Tetragonal Fe4VC2Si from first principles

The starting structure is that of MnFe4B2Si (I4/mcm), with Mn replaced by V, and B replaced by C.

VASP relaxed the atoms and the lattice in PBE, with PBE PAW potentials (C, Si, V_pv, Fe_pv), a 520 eV cutoff, Gaussian smearing of 0.1 eV and 7×7×7 k-points along the computed cell's own vectors. The spins are collinear and spin–orbit coupling is left out, so no moment has an orbital part. An atom's moment is the part within a sphere round it, so the atoms' moments needn't add up to the cell's. In a test, such moments on V to Ni lay typically 0.2 to 0.4 μB from measured ordered moments. In a test, a search of spin orders like the one below ended with antiparallel spins for three in four known antiferromagnets, and with parallel ones for seven in eight ferromagnets.

Computing times, on virtual CPUs of a shared Intel Xeon server
Method | k-points | Work | Runs | Total CPU time
PBE (VASP) | 7×7×7 | 1 cell of 16 atoms, relaxed | 6 | 4.6 h
A total includes any relaxation, mostly from another method's geometry, and further runs for band edges, spin states, other properties or references, whose cells and meshes can differ.

The PBE formation energy is against the pure elements, each relaxed by the same method, and has no fitted corrections. In a test on known compounds, such values lay typically 0.05 eV per atom from measured enthalpies, and over 0.18 in one case of ten. It doesn't show whether the crystal is stable against other compounds.

Net spin moment of the 16-atom cell: PBE gives 5.65 μB
Formation energy: PBE gives 0.000 eV/atom
Volume: PBE gives 9.62 Å³ per atom

In PBE the state given has parallel spins, and no gap or one of under 0.1 eV. Its spins started with sizes of 2.5 μB on V and 3 μB on Fe. The crystal was first relaxed from a start with parallel spins, and two other patterns of signs were then tried at that geometry. The first state is the one given. The nearest other had antiparallel spins that don't cancel, with a net moment of 4.78 μB for this cell, and lay 3 meV per atom of Fe above it. So small a difference leaves the true order open. The relaxation kept the symmetry of the atoms and their starting spins. Any distortions of under 0.02 Å were then averaged out.

The crystal is tetragonal, I4/mcm (No. 140), with a = 5.579 Å, c = 9.889 Å. These and the sites are of the conventional cell, and the computed one has 16 atoms.

Element | Site | Position | Spin moment in PBE (μB)
C | 8h | 0.1481, 0.3519, 0 | −0.03
Si | 4a | 0, 0, 1/4 | −0.03
V | 4c | 0, 0, 0 | −0.03
Fe | 16l | 0.3461, 0.1539, 0.1294 | 0.76